Relaxed structures: SrCd2

The outermost plane of Cd on both faces of a (110) film of SrCd2 was replaced by Mg, Zn or Ag. The film has 15 atoms in its cell. They relaxed, at the in-plane lattice that an earlier step gave it.

A (110) film of SrCd2, about 11 Å thick, relaxed in PBEsol:
15
Lattice="6.2904 -0.0001 0 -0.7456 6.2461 0 0 0 23.1296" pbc="T T F"
Cd 0.159 1.488 6.744
Sr 3.266 3.237 7.331
Cd 1.477 6.178 8.051
Cd 0.121 3.715 8.602
Sr 5.217 0.421 9.572
Cd 2.04 1.947 10.207
Cd 4.447 3.508 10.716
Sr 1.277 4.992 11.565
Cd 0.174 1.717 12.414
Cd 4.454 5.388 12.923
Sr 3.308 2.116 13.558
Cd 0.147 3.692 14.528
Cd 2.431 5.331 15.079
Sr 0.045 0.512 15.798
Cd 4.221 3.466 16.385

A (110) film of SrCd2, about 11 Å thick, with Mg for the outermost Cd, relaxed in PBEsol:
15
Lattice="6.2904 -0.0001 0 -0.7456 6.2461 0 0 0 22.6444" pbc="T T F"
Mg 0.161 1.384 6.386
Sr 3.263 3.304 7.111
Cd 1.478 6.192 7.83
Cd 0.113 3.68 8.287
Sr 5.224 0.439 9.363
Cd 2.034 1.961 9.959
Cd 4.467 3.522 10.459
Sr 1.276 4.99 11.322
Cd 0.185 1.739 12.185
Cd 4.469 5.384 12.686
Sr 3.325 2.126 13.282
Cd 0.113 3.68 14.357
Cd 2.446 5.333 14.814
Sr 0.111 0.517 15.533
Mg 4.117 3.456 16.259

A (110) film of SrCd2, about 11 Å thick, with Zn for the outermost Cd, relaxed in PBEsol:
15
Lattice="6.2904 -0.0001 0 -0.7456 6.2461 0 0 0 22.6444" pbc="T T F"
Zn 0.315 1.606 6.764
Sr 3.277 3.194 7.101
Cd 1.426 6.167 7.785
Cd 0.096 3.725 8.374
Sr 5.19 0.395 9.307
Cd 2.014 1.93 9.97
Cd 4.423 3.481 10.477
Sr 1.259 4.971 11.322
Cd 0.15 1.69 12.167
Cd 4.441 5.36 12.674
Sr 3.285 2.086 13.338
Cd 0.159 3.669 14.27
Cd 2.427 5.279 14.859
Sr 0.001 0.518 15.543
Zn 4.319 3.635 15.88

A (110) film of SrCd2, about 11 Å thick, with Ag for the outermost Cd, relaxed in PBEsol:
15
Lattice="6.2904 -0.0001 0 -0.7456 6.2461 0 0 0 22.6444" pbc="T T F"
Ag 0.154 1.614 6.623
Sr 3.181 3.217 7.049
Cd 1.381 6.214 7.803
Cd 0.066 3.728 8.355
Sr 5.219 0.447 9.254
Cd 2.069 1.952 9.978
Cd 4.434 3.527 10.497
Sr 1.268 4.981 11.322
Cd 0.194 1.707 12.147
Cd 4.455 5.418 12.667
Sr 3.334 2.121 13.39
Cd 0.166 3.639 14.289
Cd 2.479 5.239 14.841
Sr 0.034 0.426 15.595
Ag 4.347 3.476 16.021
